Relaxed structures: Ba4AgAuO6

In Ba4AgAuO6, one O atom in 12 (site 3 of 3) was replaced by P, S or Cl. All runs used one cell of 24 atoms, in which the atoms and the lattice relaxed.

P substituting for O (site 3 of 3) in Ba4AgAuO6 (Cmcm), 1 in 12, spin-polarized, relaxed in r2SCAN:
24
Lattice="-0.0112 -5.9487 0 -6.7142 2.9617 0 0 0 -11.5844" pbc="T T T"
Au -6.717 -2.98 -11.513
O -4.671 -3.035 -11.457
O -2.036 0.04 -11.547
Ba -4.758 0.057 -11.349
O -0.028 -4.345 -10.293
Ba -4.767 -2.613 -8.688
O -2.177 -2.359 -8.688
Ag -0.059 -2.412 -8.688
Ba -1.923 0.406 -8.688
O -4.618 0.59 -8.688
O -0.028 -4.345 -7.084
Ba -4.758 0.057 -6.027
Au -6.717 -2.98 -5.863
O -4.671 -3.035 -5.92
Ba -2.001 -2.945 -5.789
O -2.036 0.04 -5.83
O -6.692 1.364 -4.648
Ba -4.729 -3.607 -2.896
O -2.236 -3.56 -2.896
Ag -0.162 -3.499 -2.896
P -4.601 -0.701 -2.896
Ba -1.641 -0.347 -2.896
O -6.692 1.364 -1.144
Ba -2.001 -2.945 -0.003

P substituting for O (site 3 of 3) in Ba4AgAuO6 (Cmcm), 1 in 12, spin-polarized, relaxed in PBEsol:
24
Lattice="-0.0159 -5.8771 0 -6.635 2.9206 0 0 0 -11.4716" pbc="T T T"
Au -6.641 -2.952 -11.403
O -2.025 0.036 -11.44
O -4.605 -3.003 -11.347
Ba -4.698 0.046 -11.246
O -0.035 -4.284 -10.183
Ba -4.716 -2.581 -8.604
Ag -0.059 -2.365 -8.604
O -2.151 -2.323 -8.604
Ba -1.905 0.404 -8.604
O -4.57 0.588 -8.604
O -0.035 -4.284 -7.024
Ba -4.698 0.046 -5.962
O -4.605 -3.003 -5.86
Au -6.641 -2.952 -5.804
O -2.025 0.036 -5.768
Ba -1.984 -2.911 -5.73
O -6.604 1.326 -4.59
Ba -4.685 -3.565 -2.868
O -2.224 -3.505 -2.868
Ag -0.167 -3.473 -2.868
P -4.54 -0.696 -2.868
Ba -1.626 -0.355 -2.868
O -6.604 1.326 -1.146
Ba -1.984 -2.911 -0.006

S substituting for O (site 3 of 3) in Ba4AgAuO6 (Cmcm), 1 in 12, relaxed in r2SCAN:
24
Lattice="-0.0214 -5.9629 0 -6.6932 2.9575 0 0 0 -11.5357" pbc="T T T"
Au -6.708 -3.006 -11.477
O -2.036 0.029 -11.504
O -4.664 -3.053 -11.434
Ba -4.745 0.035 -11.334
O -0.034 -4.367 -10.261
Ba -4.76 -2.637 -8.652
O -2.171 -2.375 -8.652
Ag -0.052 -2.421 -8.652
Ba -1.93 0.394 -8.652
O -4.596 0.594 -8.652
O -0.034 -4.367 -7.042
Ba -4.745 0.035 -5.969
O -4.664 -3.053 -5.87
Au -6.708 -3.006 -5.826
Ba -2.001 -2.965 -5.763
O -2.036 0.029 -5.8
O -6.682 1.351 -4.61
Ba -4.75 -3.568 -2.884
O -2.228 -3.591 -2.884
Ag -0.157 -3.491 -2.884
S -4.533 -0.646 -2.884
Ba -1.678 -0.332 -2.884
O -6.682 1.351 -1.158
Ba -2.001 -2.965 -0.005

S substituting for O (site 3 of 3) in Ba4AgAuO6 (Cmcm), 1 in 12, relaxed in PBEsol:
24
Lattice="-0.0226 -5.9094 0 -6.6098 2.9293 0 0 0 -11.4169" pbc="T T T"
O -2.027 0.023 -11.387
Au -6.604 2.926 -11.359
O -4.593 -3.024 -11.319
Ba -4.683 0.031 -11.222
O -0.038 -4.32 -10.147
Ba -4.701 -2.612 -8.563
Ag -0.05 -2.379 -8.563
O -2.141 -2.344 -8.563
Ba -1.909 0.391 -8.563
O -4.542 0.601 -8.563
O -0.038 -4.32 -6.978
Ba -4.683 0.031 -5.903
O -4.593 -3.024 -5.807
Au -6.604 2.926 -5.766
Ba -1.978 -2.939 -5.704
O -2.027 0.023 -5.738
O -6.593 1.325 -4.554
O -2.206 -3.568 -2.854
Ba -4.696 -3.535 -2.854
Ag -0.156 -3.475 -2.854
S -4.474 -0.64 -2.854
Ba -1.659 -0.334 -2.854
O -6.593 1.325 -1.154
Ba -1.978 -2.939 -0.005

Cl substituting for O (site 3 of 3) in Ba4AgAuO6 (Cmcm), 1 in 12, spin-polarized, relaxed in r2SCAN:
24
Lattice="-0.0242 -5.9267 0 -6.7632 2.9362 0 0 0 -11.4511" pbc="T T T"
Au -6.771 -2.994 -11.438
O -4.641 -2.993 -11.419
Ba -2.004 -2.936 -11.41
Ba -4.794 0.054 -11.192
O -0.037 -4.32 -10.163
Ba -4.823 -2.615 -8.588
O -2.202 -2.355 -8.588
Ag -0.066 -2.411 -8.588
Ba -1.92 0.388 -8.588
O -4.657 0.617 -8.588
O -0.037 -4.32 -7.014
Ba -4.794 0.054 -5.985
O -4.641 -2.993 -5.757
Ba -2.004 -2.936 -5.767
Au -6.771 -2.994 -5.738
O -2.125 -0.017 -5.714
O -6.701 1.273 -4.475
Ba -4.812 -3.551 -2.863
O -2.33 -3.643 -2.863
Ag -0.256 -3.398 -2.863
Cl -4.586 -0.647 -2.863
Ba -1.674 -0.336 -2.863
O -6.701 1.273 -1.25
O -2.125 -0.017 -0.011

Cl substituting for O (site 3 of 3) in Ba4AgAuO6 (Cmcm), 1 in 12, spin-polarized, relaxed in PBEsol:
24
Lattice="-0.0274 -5.8664 0 -6.6701 2.9023 0 0 0 -11.3469" pbc="T T T"
O -4.586 -2.967 -11.31
Ba -1.979 -2.91 -11.313
Au -6.655 2.895 -11.328
Ba -4.728 0.047 -11.098
O -0.041 -4.267 -10.066
Ba -4.76 -2.591 -8.51
Ag -0.065 -2.37 -8.51
O -2.171 -2.332 -8.51
Ba -1.897 0.381 -8.51
O -4.597 0.609 -8.51
O -0.041 -4.267 -6.955
Ba -4.728 0.047 -5.922
O -4.586 -2.967 -5.71
Ba -1.979 -2.91 -5.708
O -2.091 -0.023 -5.672
Au -6.655 2.895 -5.692
O -6.608 1.245 -4.437
O -2.309 -3.599 -2.837
Ba -4.762 -3.491 -2.837
Ag -0.242 -3.395 -2.837
Cl -4.513 -0.615 -2.837
Ba -1.647 -0.338 -2.837
O -6.608 1.245 -1.236
O -2.091 -0.023 -0.001
